Relaxed structures: NiFe

In NiFe, every Ni atom was replaced by Co, Cu, Pd or Pt. Each began in the structure of NiFe, and the atoms and the lattice relaxed within its symmetry.

PtFe (P-6m2), spin-polarized, unstable to distortion according to a learned potential, relaxed in PBEsol (VASP):
{"group": "P-6m2", "cell": {"a": 2.691, "c": 4.303}, "sites": [["Fe", "1a", 0, 0, 0], ["Pt", "1d", "1/3", "2/3", 0.5]]}

CuFe (P-6m2), held on the lattice of NiFe, spin-polarized, relaxed in PBEsol (VASP):
{"group": "P-6m2", "cell": {"a": 2.473, "c": 4.057}, "sites": [["Cu", "1d", "1/3", "2/3", 0.5], ["Fe", "1a", 0, 0, 0]]}
